C11H20N2S3 (P1)

C11H20N2S3 was modelled from C11H20N2O3 (P1) by replacing O by S.

We optimised the atoms and lattice with plane-wave rVV10 in our DFT code. We then ran the hybrid HSE06+D3(BJ) (VASP) on the result.

Computing times, on virtual CPUs of a shared Intel Xeon server
Method | k-points | One run
rVV10 (our DFT code) | 4×3×3 | 1.7 min on 1 CPU
r2SCAN+D3(BJ) (VASP) | 4×3×3 | not given
M06-2X (VASP) | 2×2×2 | not given
HSE06+D3(BJ) (VASP) | 2×2×2 | not given
One run is the wall time to compute the 36-atom cell from scratch, at fixed geometry with those k-points, plus any analysis of its bands, orbitals and charges, which differs between methods.

An atom moved by 1.0 Å as the cell relaxed, so its bonds may not be those that it was built with. The formation energy's elemental references include diamond-cubic C and the S8 molecule.

Property | Method and value
Band gap (eV) | rVV10 gives 2.18, HSE06+D3(BJ) gives 3.41
Formation energy (eV/atom) | rVV10 gives −0.149
Volume per atom (Å³) | rVV10 gives 9.73

In rVV10 the gap is indirect; the valence edge is mainly S p; the conduction edge is mainly C p and S p. M06-2X typically makes a semiconductor's gap 2.3 eV too wide. The hybrid M06-2X in the program VASP disagrees on the band gap, giving 5.98 eV.

At 0 K, the machine-learned potential SevenNet-0+D3(BJ) finds no imaginary vibration in a supercell of 72 atoms.

The crystal is triclinic (P1). Its primitive cell in fractional coordinates:
a, b, c = 6.071, 8.025, 7.769 Å; α, β, γ = 90.89°, 100.29°, 109.3°
H 0.2742 0.7487 0.4838
H 0.9899 0.72 0.5065
H 0.3394 0.5757 0.7094
H 0.7248 0.1696 0.2814
H 0.5959 0.1432 0.4711
H 0.1261 0.6385 0.9511
H 0.9952 0.755 0.7971
H 0.4249 0.9426 0.7658
H 0.7544 0.956 0.0065
H 0.6295 0.7359 0.9116
H 0.5627 0.7924 0.1148
H 0.2751 0.9709 0.1199
H 0.1748 0.0565 0.9215
H 0.4774 0.1431 0.0264
H 0.3597 0.4504 0.4102
H 0.2984 0.573 0.2269
H 0.1518 0.3402 0.2187
H 0.78 0.4172 0.1245
H 0.9102 0.6481 0.1752
H 0.6776 0.5263 0.2809
C 0.0198 0.4947 0.3771
C 0.1629 0.591 0.691
C 0.9788 0.4055 0.666
C 0.7648 0.175 0.4254
C 0.8787 0.0336 0.478
C 0.1541 0.7167 0.8368
C 0.3784 0.8831 0.8869
C 0.592 0.8385 0.9852
C 0.3226 0.0205 0.9952
C 0.2216 0.4632 0.3046
C 0.8331 0.5219 0.2312
N 0.9135 0.356 0.4923
N 0.118 0.6564 0.5104
S 0.8848 0.282 0.8251
S 0.1739 0.0842 0.5038
S 0.6844 0.8272 0.494